Crystal record: Sr3Ca3Au2Zn2 (Amm2)

Sr3Ca3Au2Zn2 was built from Sr3Ca3Au2Hg2 (Amm2; itself made from Ca3Hg2 by substitution) by replacing Hg by Zn.

Method
PBEsol: plane-wave DFT (VASP), gave the structure
PET-OMAD-S: machine-learned potential, relaxed for itself

Computing times, on virtual CPUs of a shared server
Method | k-points | One run
PBEsol (VASP) | 7×4×4 | 3 min on 2 CPUs
PET-OMAD-S | n/a | under 1 s on 1 CPU
One run is the wall time to compute the 10-atom cell from scratch, at fixed geometry with those k-points, plus any analysis of its bands, orbitals and charges, which differs between methods.

The density of states is a broadened average over interpolated bands, and can be 20% or more from the value at the Fermi level itself.

Structure
The crystal is orthorhombic (Amm2). Its primitive cell in POSCAR format:
Sr3Ca3Au2Zn2
1.0
-4.3761 0 0
0 -5.8526 5.7686
0 5.8526 5.7686
Ca Sr Au Zn
3 3 2 2
Direct
0 0.4948 0.0018
0 0.0018 0.4948
0.5 0.1609 0.1609
0.5 0.6706 0.3275
0.5 0.8403 0.8403
0.5 0.3275 0.6706
0 0.8799 0.1325
0 0.1325 0.8799
0 0.621 0.621
0 0.3707 0.3707

Properties
Property | PBEsol | PET-OMAD-S
Formation energy (eV/atom) | −0.389 | −0.382
Volume per atom (Å³) | 29.55 | 29.49
Bulk modulus (GPa) | n/a | 31
Density of states within 0.4 eV of E_F (states/eV per atom) | 0.72 | n/a

It has no band gap in PBEsol.

Stability
At 0 K, PET-OMAD-S finds no imaginary vibration in a supercell of 20 atoms.